Relaxed structures: GaAlN2

In GaAlN2, one N atom in 24 (site 3 of 6) was replaced by C, O or Se. All runs used one cell of 48 atoms, in which the atoms and the lattice relaxed.

C substituting for N (site 3 of 6) in GaAlN2 (P3m1), 1 in 24, spin-polarized, relaxed in PBEsol:
{"group": "P3m1", "cell": {"a": 6.304, "c": 15.348}, "sites": [["Al", "1a", 0, 0, 0.3368], ["Al", "1c", "2/3", "1/3", 0.5032], ["Al", "1c", "2/3", "1/3", 0.833], ["Al", "3d", 0.0055, 0.5028, 0.3346], ["Al", "3d", 0.1666, 0.3331, 0.8334], ["Al", "3d", 0.1671, 0.3342, 0.4999], ["C", "1c", "2/3", "1/3", 0.3762], ["Ga", "1a", 0, 0, 0.6656], ["Ga", "1a", 0, 0, 0.9982], ["Ga", "1c", "2/3", "1/3", 0.1703], ["Ga", "3d", 0.0011, 0.5006, 0.6668], ["Ga", "3d", 0.1661, 0.3322, 0.1679], ["Ga", "3d", 0.5004, 0.0007, 0.9988], ["N", "1a", 0, 0, 0.2123], ["N", "1a", 0, 0, 0.5372], ["N", "1a", 0, 0, 0.8708], ["N", "1c", "2/3", "1/3", 0.042], ["N", "1c", "2/3", "1/3", 0.7094], ["N", "3d", 0.0026, 0.5013, 0.5396], ["N", "3d", 0.003, 0.5015, 0.2106], ["N", "3d", 0.1662, 0.3324, 0.7099], ["N", "3d", 0.1664, 0.3328, 0.0407], ["N", "3d", 0.1667, 0.3335, 0.3752], ["N", "3d", 0.5001, 0.0002, 0.871]]}

O substituting for N (site 3 of 6) in GaAlN2 (P3m1), 1 in 24, relaxed in PBEsol:
{"group": "P3m1", "cell": {"a": 6.309, "c": 15.333}, "sites": [["Al", "1a", 0, 0, 0.3357], ["Al", "1c", "2/3", "1/3", 0.5044], ["Al", "1c", "2/3", "1/3", 0.8328], ["Al", "3d", 0.0092, 0.5046, 0.336], ["Al", "3d", 0.166, 0.332, 0.5004], ["Al", "3d", 0.1666, 0.3333, 0.833], ["Ga", "1a", 0, 0, 0.6664], ["Ga", "1a", 0, 0, 0.9985], ["Ga", "1c", "2/3", "1/3", 0.1686], ["Ga", "3d", 0, 0.5, 0.9985], ["Ga", "3d", 0.001, 0.5005, 0.6665], ["Ga", "3d", 0.1666, 0.3331, 0.1687], ["N", "1a", 0, 0, 0.2126], ["N", "1a", 0, 0, 0.5373], ["N", "1a", 0, 0, 0.8701], ["N", "1c", "2/3", "1/3", 0.0417], ["N", "1c", "2/3", "1/3", 0.7079], ["N", "3d", 0.1661, 0.3322, 0.3759], ["N", "3d", 0.1666, 0.3331, 0.7086], ["N", "3d", 0.1667, 0.3335, 0.0414], ["N", "3d", 0.5001, 0.0001, 0.8701], ["N", "3d", 0.5002, 0.0003, 0.5362], ["N", "3d", 0.5006, 0.0011, 0.2139], ["O", "1c", "2/3", "1/3", 0.377]]}

Se substituting for N (site 3 of 6) in GaAlN2 (P3m1), 1 in 24, relaxed in PBEsol:
{"group": "P3m1", "cell": {"a": 6.366, "c": 15.499}, "sites": [["Al", "1a", 0, 0, 0.3369], ["Al", "1c", "2/3", "1/3", 0.5284], ["Al", "1c", "2/3", "1/3", 0.8328], ["Al", "3d", 0.058, 0.529, 0.3257], ["Al", "3d", 0.1663, 0.3325, 0.8347], ["Al", "3d", 0.1663, 0.3326, 0.5016], ["Ga", "1a", 0, 0, 0.6678], ["Ga", "1a", 0, 0, 0.9967], ["Ga", "1c", "2/3", "1/3", 0.1663], ["Ga", "3d", 0.0074, 0.5037, 0.6711], ["Ga", "3d", 0.1653, 0.3307, 0.1639], ["Ga", "3d", 0.5006, 0.0013, 0.9973], ["N", "1a", 0, 0, 0.2114], ["N", "1a", 0, 0, 0.5402], ["N", "1a", 0, 0, 0.8706], ["N", "1c", "2/3", "1/3", 0.0386], ["N", "1c", "2/3", "1/3", 0.708], ["N", "3d", 0.0026, 0.5013, 0.2054], ["N", "3d", 0.0068, 0.5034, 0.5441], ["N", "3d", 0.1639, 0.3278, 0.3775], ["N", "3d", 0.1655, 0.331, 0.7123], ["N", "3d", 0.1663, 0.3325, 0.0379], ["N", "3d", 0.5003, 0.0006, 0.87], ["Se", "1c", "2/3", "1/3", 0.3775]]}
